Relaxed structures: Sn5Ge9

In Sn5Ge9, one Ge atom in 18 (site 7 of 9) was replaced by Si or As. All runs used one cell of 28 atoms, in which the atoms and the lattice relaxed.

Sn5Ge9 (Imm2), relaxed in r2SCAN:
{"group": "Imm2", "cell": {"a": 4.235, "b": 4.244, "c": 42.2}, "sites": [["Ge", "2a", 0, 0, 0.0006], ["Ge", "2a", 0, 0, 0.1491], ["Ge", "2a", 0, 0, 0.4263], ["Ge", "2a", 0, 0, 0.7137], ["Ge", "2b", 0, 0.5, 0.246], ["Ge", "2b", 0, 0.5, 0.3942], ["Ge", "2b", 0, 0.5, 0.5329], ["Ge", "2b", 0, 0.5, 0.6814], ["Ge", "2b", 0, 0.5, 0.8201], ["Sn", "2a", 0, 0, 0.2831], ["Sn", "2a", 0, 0, 0.5699], ["Sn", "2a", 0, 0, 0.8569], ["Sn", "2b", 0, 0.5, 0.1122], ["Sn", "2b", 0, 0.5, 0.9635]]}

Sn5Ge9 (Imm2), relaxed in PBEsol:
{"group": "Imm2", "cell": {"a": 4.224, "b": 4.24, "c": 42.144}, "sites": [["Ge", "2a", 0, 0, 0.0006], ["Ge", "2a", 0, 0, 0.1492], ["Ge", "2a", 0, 0, 0.4262], ["Ge", "2a", 0, 0, 0.7137], ["Ge", "2b", 0, 0.5, 0.2459], ["Ge", "2b", 0, 0.5, 0.3943], ["Ge", "2b", 0, 0.5, 0.5329], ["Ge", "2b", 0, 0.5, 0.6815], ["Ge", "2b", 0, 0.5, 0.8201], ["Sn", "2a", 0, 0, 0.283], ["Sn", "2a", 0, 0, 0.5698], ["Sn", "2a", 0, 0, 0.8569], ["Sn", "2b", 0, 0.5, 0.1123], ["Sn", "2b", 0, 0.5, 0.9636]]}

Sn5Ge9 (Imm2), relaxed in r2SCAN+rVV10:
{"group": "Imm2", "cell": {"a": 4.217, "b": 4.226, "c": 42.026}, "sites": [["Ge", "2a", 0, 0, 0.0006], ["Ge", "2a", 0, 0, 0.1492], ["Ge", "2a", 0, 0, 0.4263], ["Ge", "2a", 0, 0, 0.7137], ["Ge", "2b", 0, 0.5, 0.2459], ["Ge", "2b", 0, 0.5, 0.3942], ["Ge", "2b", 0, 0.5, 0.5329], ["Ge", "2b", 0, 0.5, 0.6814], ["Ge", "2b", 0, 0.5, 0.8201], ["Sn", "2a", 0, 0, 0.2831], ["Sn", "2a", 0, 0, 0.5698], ["Sn", "2a", 0, 0, 0.8569], ["Sn", "2b", 0, 0.5, 0.1122], ["Sn", "2b", 0, 0.5, 0.9635]]}

Si substituting for Ge (site 7 of 9) in Sn5Ge9 (Imm2), 1 in 18, relaxed in r2SCAN:
28
Lattice="4.238 4.2292 0 4.238 -4.2292 0 2.119 2.1146 -21.071" pbc="T T T"
Sn 4.238 2.115 -19.517
Sn 8.476 2.115 -19.53
Ge 4.238 -0.006 -17.952
Ge 8.476 0.006 -17.952
Ge 6.357 0 -16.594
Ge 6.357 4.229 -16.595
Sn 2.141 2.115 -15.02
Sn 6.335 2.115 -15.02
Si 4.238 2.115 -13.488
Ge 8.476 2.115 -13.489
Sn 4.238 0.022 -11.952
Sn 4.238 4.207 -11.952
Ge 2.119 0 -10.384
Ge 6.357 0 -10.384
Ge 6.352 -2.114 -9.022
Ge 6.363 2.114 -9.022
Ge 4.238 -2.115 -7.651
Ge 4.238 2.115 -7.661
Ge 4.237 0.002 -6.292
Ge 4.239 4.227 -6.292
Sn 2.119 0 -4.731
Sn 6.357 0 -4.734
Sn 6.356 -2.113 -2.943
Sn 6.358 2.113 -2.943
Ge 4.238 -2.115 -1.383
Ge 4.238 2.115 -1.385
Ge 0.003 0 -0.018
Ge 4.235 0 -0.018

Si substituting for Ge (site 7 of 9) in Sn5Ge9 (Imm2), 1 in 18, relaxed in PBEsol:
28
Lattice="4.2342 4.2179 0 4.234 -4.2177 0 2.1171 2.1089 -21.0431" pbc="T T T"
Sn 4.234 2.109 -19.491
Sn 8.468 2.109 -19.506
Ge 4.234 -0.008 -17.923
Ge 8.468 0.008 -17.923
Ge 6.351 0 -16.574
Ge 6.351 4.218 -16.575
Sn 2.141 2.109 -14.997
Sn 6.327 2.109 -14.997
Si 4.234 2.109 -13.47
Ge 8.468 2.109 -13.472
Sn 4.234 0.023 -11.934
Sn 4.234 4.195 -11.934
Ge 2.117 0 -10.368
Ge 6.351 0 -10.369
Ge 6.345 -2.108 -9.01
Ge 6.357 2.109 -9.01
Ge 4.234 2.109 -7.655
Ge 4.234 -2.109 -7.643
Ge 4.233 0.003 -6.287
Ge 4.235 4.215 -6.287
Sn 2.117 0 -4.73
Sn 6.351 0 -4.734
Sn 6.35 -2.107 -2.938
Sn 6.352 2.107 -2.938
Ge 4.234 -2.109 -1.381
Ge 4.234 2.109 -1.383
Ge 0.004 -0.001 -0.017
Ge 4.23 0.001 -0.017

As substituting for Ge (site 7 of 9) in Sn5Ge9 (Imm2), 1 in 18, relaxed in r2SCAN:
28
Lattice="4.2634 4.2565 0 4.2635 -4.2566 0 2.1317 2.1282 -21.1027" pbc="T T T"
Sn 4.263 2.128 -19.577
Sn 8.527 2.128 -19.584
Ge 4.263 -0.005 -18.011
Ge 8.527 0.005 -18.011
Ge 6.395 0 -16.67
Ge 6.395 4.256 -16.67
Sn 6.365 -2.128 -15.109
Sn 6.426 2.128 -15.109
As 4.263 2.128 -13.505
Ge 8.527 2.128 -13.509
Sn 4.264 -0.034 -11.903
Sn 8.527 0.034 -11.903
Ge 2.132 0 -10.348
Ge 6.395 0 -10.348
Ge 6.388 -2.128 -8.996
Ge 6.402 2.128 -8.996
Ge 4.264 -2.128 -7.638
Ge 4.263 2.128 -7.643
Ge 4.263 0 -6.286
Ge 4.263 4.256 -6.286
Sn 2.132 0 -4.731
Sn 6.395 0 -4.731
Sn 2.133 2.128 -2.951
Sn 6.394 2.128 -2.951
Ge 4.264 -2.128 -1.396
Ge 4.263 2.128 -1.394
Ge 4.262 0 -0.039
Ge 4.265 4.257 -0.039

As substituting for Ge (site 7 of 9) in Sn5Ge9 (Imm2), 1 in 18, relaxed in PBEsol:
28
Lattice="4.2557 4.2485 0 4.2556 -4.2484 0 2.1278 2.1242 -21.0406" pbc="T T T"
Sn 4.256 2.124 -19.517
Sn 8.511 2.124 -19.529
Ge 4.256 -0.008 -17.957
Ge 8.511 0.008 -17.957
Ge 6.383 0 -16.621
Ge 6.383 4.249 -16.621
Sn 6.355 -2.124 -15.062
Sn 6.412 2.124 -15.062
As 4.256 2.124 -13.463
Ge 8.511 2.124 -13.467
Sn 4.256 -0.033 -11.866
Sn 8.511 0.033 -11.866
Ge 2.128 0 -10.313
Ge 6.383 0 -10.313
Ge 6.374 -2.124 -8.968
Ge 6.393 2.124 -8.968
Ge 4.256 -2.124 -7.615
Ge 4.256 2.124 -7.625
Ge 4.255 0.002 -6.272
Ge 4.256 4.247 -6.272
Sn 2.128 0 -4.719
Sn 6.383 0 -4.72
Sn 2.128 2.125 -2.944
Sn 6.383 2.124 -2.944
Ge 4.256 -2.124 -1.393
Ge 4.256 2.124 -1.391
Ge 4.253 0 -0.041
Ge 4.258 4.249 -0.041

As substituting for Ge (site 7 of 9) in Sn5Ge9 (Imm2), 1 in 18, relaxed in r2SCAN+rVV10:
28
Lattice="4.2466 4.2385 0 4.2468 -4.2387 0 2.1233 2.1193 -20.996" pbc="T T T"
Sn 4.247 2.119 -19.477
Sn 8.493 2.119 -19.485
Ge 4.246 -0.006 -17.918
Ge 8.494 0.005 -17.918
Ge 6.37 0 -16.586
Ge 6.37 4.238 -16.586
Sn 6.34 -2.119 -15.031
Sn 6.401 2.119 -15.031
As 4.247 2.119 -13.435
Ge 8.493 2.119 -13.439
Sn 4.247 -0.035 -11.84
Sn 8.493 0.035 -11.84
Ge 2.123 0 -10.293
Ge 6.37 0 -10.293
Ge 6.363 -2.119 -8.95
Ge 6.377 2.119 -8.95
Ge 4.247 -2.119 -7.601
Ge 4.247 2.119 -7.608
Ge 4.247 0 -6.259
Ge 4.247 4.238 -6.259
Sn 2.123 0 -4.71
Sn 6.37 0 -4.71
Sn 2.124 2.12 -2.937
Sn 6.369 2.119 -2.937
Ge 4.247 -2.119 -1.389
Ge 4.247 2.119 -1.387
Ge 4.245 -0.001 -0.04
Ge 4.248 4.239 -0.04
